Relaxed structures: MnCoPt3Ni3

The amount of Fe in MnCoPt3Ni3 was varied, by putting it in place of one Pt atom (next to 4 Co, 4 Ni and 4 Pt) in cells of 32 and 16 atoms. In each cell the atoms and the lattice relaxed.

MnCoPt3Ni3 (P4mm), spin-polarized, relaxed in PBEsol (VASP):
{"group": "P4mm", "cell": {"a": 3.728, "c": 7.243}, "sites": [["Co", "1a", 0, 0, 0.5186], ["Mn", "1a", 0, 0, 0.9837], ["Ni", "1b", 0.5, 0.5, 0.9844], ["Ni", "2c", 0, 0.5, 0.7547], ["Pt", "1b", 0.5, 0.5, 0.5193], ["Pt", "2c", 0, 0.5, 0.2423]]}

MnCoPt3Ni3 (P4mm), spin-polarized, relaxed in LAK (VASP):
{"group": "P4mm", "cell": {"a": 3.807, "c": 7.546}, "sites": [["Co", "1a", 0, 0, 0.5104], ["Mn", "1a", 0, 0, 0.987], ["Ni", "1b", 0.5, 0.5, 0.9882], ["Ni", "2c", 0, 0.5, 0.7544], ["Pt", "1b", 0.5, 0.5, 0.5211], ["Pt", "2c", 0, 0.5, 0.2423]]}

Fe substituting for Pt (next to 4 Co, 4 Ni and 4 Pt) in MnCoPt3Ni3 (P4mm), 8.33% Fe, spin-polarized, relaxed in PBEsol (VASP):
{"group": "I4mm", "cell": {"a": 7.453, "c": 14.376}, "sites": [["Co", "8c", 0.2462, 0.2462, 0.5092], ["Fe", "2a", 0, 0, 0.5071], ["Mn", "8c", 0.2499, 0.2499, 0.2417], ["Ni", "2a", 0, 0, 0.2439], ["Ni", "2a", 0, 0, 0.742], ["Ni", "4b", 0, 0.5, 0.2416], ["Ni", "8d", 0, 0.245, 0.6246], ["Ni", "8d", 0, 0.2495, 0.1276], ["Pt", "2a", 0, 0, 0.0094], ["Pt", "4b", 0, 0.5, 0.0107], ["Pt", "8d", 0, 0.249, 0.3743], ["Pt", "8d", 0, 0.2507, 0.8708]]}

Fe substituting for Pt (next to 4 Co, 4 Ni and 4 Pt) in MnCoPt3Ni3 (P4mm), 16.7% Fe, spin-polarized, relaxed in PBEsol (VASP):
{"group": "I4mm", "cell": {"a": 5.262, "c": 14.282}, "sites": [["Co", "4b", 0, 0.5, 0.2588], ["Fe", "2a", 0, 0, 0.2576], ["Mn", "4b", 0, 0.5, 0.4915], ["Ni", "2a", 0, 0, 0.492], ["Ni", "2a", 0, 0, 0.9925], ["Ni", "8c", 0.2443, 0.2443, 0.3749], ["Pt", "2a", 0, 0, 0.7616], ["Pt", "8c", 0.2492, 0.2492, 0.124]]}

Fe substituting for Pt (next to 4 Co, 4 Ni and 4 Pt) in MnCoPt3Ni3 (P4mm), 16.7% Fe, spin-polarized, relaxed in LAK (VASP):
{"group": "I4mm", "cell": {"a": 5.396, "c": 14.785}, "sites": [["Co", "4b", 0, 0.5, 0.2552], ["Fe", "2a", 0, 0, 0.2564], ["Mn", "4b", 0, 0.5, 0.4931], ["Ni", "2a", 0, 0, 0.4929], ["Ni", "2a", 0, 0, 0.9948], ["Ni", "8c", 0.245, 0.245, 0.3755], ["Pt", "2a", 0, 0, 0.7623], ["Pt", "8c", 0.2493, 0.2493, 0.1238]]}
